Relaxed structures: HfTiO4

In HfTiO4, every Ti atom was replaced by Zr or Sn. Each began in the structure of HfTiO4, and the atoms and the lattice relaxed within its symmetry.

HfTiO4 (P-4m2), unstable to distortion according to a learned potential, relaxed in PBE (ABINIT):
{"group": "P-4m2", "cell": {"a": 3.499, "c": 5.255}, "sites": [["Hf", "1a", 0, 0, 0], ["O", "2g", 0, 0.5, 0.1867], ["O", "2g", 0, 0.5, 0.666], ["Ti", "1c", 0.5, 0.5, 0.5]]}

HfSnO4 (P-4m2), unstable to distortion according to a learned potential, relaxed in PBE (ABINIT):
{"group": "P-4m2", "cell": {"a": 3.593, "c": 5.424}, "sites": [["Hf", "1a", 0, 0, 0], ["O", "2g", 0, 0.5, 0.1771], ["O", "2g", 0, 0.5, 0.6842], ["Sn", "1c", 0.5, 0.5, 0.5]]}

HfSnO4 (P-4m2), held on the lattice of HfTiO4, relaxed in PBE (ABINIT):
{"group": "P-4m2", "cell": {"a": 3.499, "c": 5.255}, "sites": [["Hf", "1a", 0, 0, 0], ["O", "2g", 0, 0.5, 0.1899], ["O", "2g", 0, 0.5, 0.6938], ["Sn", "1c", 0.5, 0.5, 0.5]]}
